Crystal record: MgPt4Ni2Pd2 (Imm2)

MgPt4Ni2Pd2 was built from MgPt4Pd4 (I4/mmm) by replacing 50% of the Pd by Ni in an ordered pattern.

The DFT code relaxed the cell in PBEsol, with the DFT code's soft PAW datasets, plane waves to 420 eV, Gaussian smearing of 0.1 eV. A copy was also relaxed with the hybrid HSE06 and the machine-learned potential MACE-MPA-0.

Computing times, on virtual CPUs of a shared AMD EPYC server
Method | k-points | One run
PBEsol | 9×9×9 | 2.6 min on 2 CPUs
r2SCAN | 9×9×9 | 2.6 min on 2 CPUs
HSE06 | 9×9×9 | 4.7 min on 16 CPUs
MACE-MPA-0 | n/a | under 1 s on 1 CPU
PBEsol+DMFT (w2dynamics) | 10×10×10 | not given
One run is the wall time to compute the 9-atom cell from scratch, at fixed geometry with those k-points, plus any analysis of its bands, orbitals and charges, which differs between methods. DMFT's k-points and times are for primitive cells, which can have fewer atoms, and one run covers its bands and all the iterations of its loop.

HSE06 tends to make a metal's bands too wide and its moments too large, so a GGA is often nearer to measurement. Bulk MgPt4Ni2Pd2 was computed with parallel spins. At its relaxed geometry under PBEsol, the lower of two antiparallel starts ends within 15 meV per magnetic atom, so the true order is left open.

The crystal is orthorhombic (Imm2). Its primitive cell in extended XYZ format, in Å:
9
Lattice="-4.0694 4.0833 1.8912 4.0694 -4.0833 1.8912 4.0694 4.0833 -1.8912" pbc="T T T"
Mg 8.135 0 0
Ni 2.677 2.708 0
Ni 2.677 5.459 0
Pd 1.342 1.374 1.891
Pd 5.411 2.709 0
Pt 2.722 0 0
Pt 5.536 0 0
Pt 4.062 -1.402 1.891
Pt 4.062 1.402 1.891

Property | PBEsol | HSE06 | MACE-MPA-0
Formation energy (eV/atom) | −0.202 | n/a | −0.220
Spin moment per atom (μB) | 0.15 | 0.39 | n/a
Volume per atom (Å³) | 13.97 | n/a | 14.63
Bulk modulus (GPa) | 210 | n/a | 180

It has no band gap in PBEsol, and the states at the Fermi level are mainly Pt d and Ni d. It has none in HSE06 either. Dynamical mean-field theory (PBEsol+DMFT in w2dynamics; U = 8.5 eV and J = 0.93 eV on Ni d; U = 5.1 eV and J = 0.7 eV on Pd d) describes the paramagnet at 600 K. Such results depend on U and J. The paramagnet is a Fermi liquid. It has a mass enhancement of 1.5 and no large unscreened d moment.

At 0 K, PBEsol finds no imaginary vibration at the zone centre. Its PBEsol energy of mixing from MgPt4Pd4 and MgPt4Ni4 in the I4/mmm structure is +18 meV/atom.